Relaxed structures: Ti4GeSi

Films of Ti4GeSi with (101) faces were cut to different thicknesses. Each has the bulk's composition, and bare surfaces. The in-plane lattice was held at the bulk's, and all atoms relaxed.

The (101) surface of Ti4GeSi (P4/mcc), 3.9 Å film, relaxed in r2SCAN:
12
Lattice="6.1574 0 0 0 7.9294 0 0 0 15.7052" pbc="T T F"
Ge 6.13 0.841 6.587
Ti 5.285 3.383 6.733
Ti 2.163 7.307 6.685
Si 3.071 4.816 6.812
Ti 5.179 6.332 7.407
Ti 2.071 2.369 7.5
Ti 4.087 0.799 8.205
Ti 0.978 4.765 8.299
Si 3.086 6.281 8.893
Ti 3.994 3.79 9.02
Ti 0.873 7.714 8.972
Ge 0.027 2.326 9.118

The (101) surface of Ti4GeSi (P4/mcc), 3.9 Å film, relaxed in PBEsol:
12
Lattice="6.1044 0 0 0 7.8773 0 0 0 15.7052" pbc="T T F"
Ge 6.075 0.838 6.606
Ti 5.227 3.346 6.745
Ti 2.13 7.23 6.696
Si 3.041 4.774 6.807
Ti 5.135 6.29 7.404
Ti 2.071 2.356 7.491
Ti 4.034 0.79 8.214
Ti 0.969 4.734 8.301
Si 3.063 6.25 8.898
Ti 3.975 3.794 9.009
Ti 0.877 7.678 8.96
Ge 0.029 2.309 9.099

The (101) surface of Ti4GeSi (P4/mcc), 5.8 Å film, relaxed in r2SCAN:
18
Lattice="6.1574 0 0 0 7.9294 0 0 0 17.6343" pbc="T T F"
Ge 0.005 0.728 6.601
Ti 4.96 3.099 6.639
Ti 2.28 7.343 6.667
Si 3.059 4.787 6.788
Ti 2.122 2.404 7.33
Ti 5.225 6.262 7.397
Ti 4.044 0.834 8.457
Ti 1.025 4.861 8.588
Ge 0.008 2.376 8.817
Si 3.133 6.34 8.817
Ti 1.025 7.82 9.047
Ti 4.044 3.917 9.177
Ti 5.225 6.419 10.237
Ti 2.122 2.347 10.305
Si 3.059 7.893 10.846
Ti 4.96 1.652 10.996
Ge 0.005 4.023 11.034
Ti 2.28 5.337 10.967

The (101) surface of Ti4GeSi (P4/mcc), 5.8 Å film, relaxed in PBEsol:
18
Lattice="6.1044 0 0 0 7.8773 0 0 0 17.6343" pbc="T T F"
Ge 6.088 0.738 6.626
Ti 4.96 3.143 6.661
Ti 2.253 7.317 6.682
Si 3.026 4.77 6.807
Ti 2.109 2.388 7.339
Ti 5.193 6.214 7.402
Ti 4.003 0.829 8.465
Ti 1.002 4.818 8.585
Ge 0.004 2.36 8.817
Si 3.1 6.299 8.817
Ti 1.002 7.779 9.049
Ti 4.003 3.891 9.169
Ti 5.193 6.383 10.232
Ti 2.109 2.332 10.295
Si 3.026 7.828 10.828
Ti 4.96 1.577 10.974
Ge 6.088 3.982 11.008
Ti 2.253 5.28 10.953

The (101) surface of Ti4GeSi (P4/mcc), 7.7 Å film, relaxed in r2SCAN:
24
Lattice="6.1574 0 0 0 7.9294 0 0 0 19.5634" pbc="T T F"
Ge 6.15 0.805 6.613
Ti 5.269 3.409 6.659
Ti 2.228 7.328 6.682
Si 3.097 4.815 6.776
Ti 2.173 2.407 7.376
Ti 5.217 6.346 7.407
Ti 4.028 0.802 8.406
Ti 0.985 4.794 8.401
Ge 0.012 2.316 8.811
Si 3.091 6.308 8.841
Ti 4.029 3.875 9.125
Ti 0.973 7.808 9.126
Ti 2.128 2.46 10.439
Ti 5.184 6.457 10.437
Si 3.067 0.027 10.722
Ge 6.146 4.019 10.752
Ti 5.172 1.54 11.163
Ti 2.13 5.533 11.157
Ti 3.985 3.928 12.188
Ti 0.94 7.919 12.157
Si 3.061 1.52 12.787
Ti 0.889 2.926 12.904
Ti 3.929 6.936 12.881
Ge 0.008 5.53 12.951

The (101) surface of Ti4GeSi (P4/mcc), 7.7 Å film, relaxed in PBEsol:
24
Lattice="6.1044 0 0 0 7.8773 0 0 0 19.5634" pbc="T T F"
Ge 6.086 0.808 6.633
Ti 5.232 3.399 6.678
Ti 2.196 7.272 6.703
Si 3.068 4.783 6.798
Ti 2.164 2.388 7.386
Ti 5.183 6.302 7.419
Ti 3.986 0.79 8.411
Ti 0.973 4.754 8.41
Ge 0.011 2.295 8.815
Si 3.065 6.259 8.846
Ti 3.995 3.844 9.13
Ti 0.963 7.753 9.127
Ti 2.11 2.449 10.433
Ti 5.142 6.418 10.436
Si 3.039 0.034 10.717
Ge 6.093 3.999 10.748
Ti 5.132 1.539 11.154
Ti 2.118 5.503 11.153
Ti 0.921 7.869 12.145
Ti 3.941 3.905 12.177
Si 3.036 1.511 12.765
Ti 0.872 2.895 12.886
Ge 0.018 5.485 12.93
Ti 3.909 6.898 12.86

The (101) surface of Ti4GeSi (P4/mcc), 9.6 Å film, relaxed in r2SCAN:
30
Lattice="6.1574 0 0 0 7.9294 0 0 0 21.4925" pbc="T T F"
Ge 6.126 0.799 6.607
Ti 5.209 3.386 6.649
Ti 2.196 7.322 6.68
Si 3.063 4.809 6.773
Ti 2.158 2.389 7.36
Ti 5.192 6.328 7.4
Ti 4.007 0.817 8.427
Ti 0.961 4.82 8.42
Ge 0.001 2.31 8.788
Si 3.076 6.305 8.832
Ti 4.029 3.884 9.11
Ti 0.976 7.815 9.112
Ti 2.138 2.422 10.365
Ti 5.182 6.419 10.354
Ge 6.151 3.959 10.746
Si 3.063 7.924 10.746
Ti 5.182 1.5 11.138
Ti 2.138 5.497 11.127
Ti 0.976 0.103 12.381
Ti 4.029 4.035 12.383
Si 3.076 1.613 12.66
Ge 0.001 5.608 12.705
Ti 0.961 3.098 13.073
Ti 4.007 7.101 13.066
Ti 5.192 1.591 14.093
Ti 2.158 5.529 14.133
Si 3.063 3.109 14.719
Ti 2.196 0.596 14.812
Ti 5.209 4.533 14.843
Ge 6.126 7.12 14.886

The (101) surface of Ti4GeSi (P4/mcc), 9.6 Å film, relaxed in PBEsol:
30
Lattice="6.1044 0 0 0 7.8773 0 0 0 21.4925" pbc="T T F"
Ge 6.061 0.791 6.633
Ti 5.178 3.37 6.674
Ti 2.166 7.26 6.705
Si 3.034 4.769 6.798
Ti 2.148 2.364 7.376
Ti 5.158 6.278 7.416
Ti 3.97 0.797 8.441
Ti 0.95 4.771 8.433
Ge 0 2.283 8.801
Si 3.049 6.249 8.845
Ti 3.995 3.846 9.117
Ti 0.964 7.755 9.118
Ti 2.122 2.408 10.361
Ti 5.141 6.378 10.356
Ge 6.096 3.933 10.746
Si 3.032 7.872 10.746
Ti 5.141 1.489 11.137
Ti 2.122 5.458 11.132
Ti 0.964 0.112 12.375
Ti 3.995 4.02 12.375
Si 3.049 1.617 12.647
Ge 0 5.584 12.692
Ti 0.95 3.095 13.059
Ti 3.97 7.069 13.052
Ti 5.158 1.589 14.077
Ti 2.148 5.502 14.116
Si 3.034 3.098 14.695
Ti 2.166 0.606 14.787
Ti 5.178 4.497 14.818
Ge 6.061 7.075 14.859
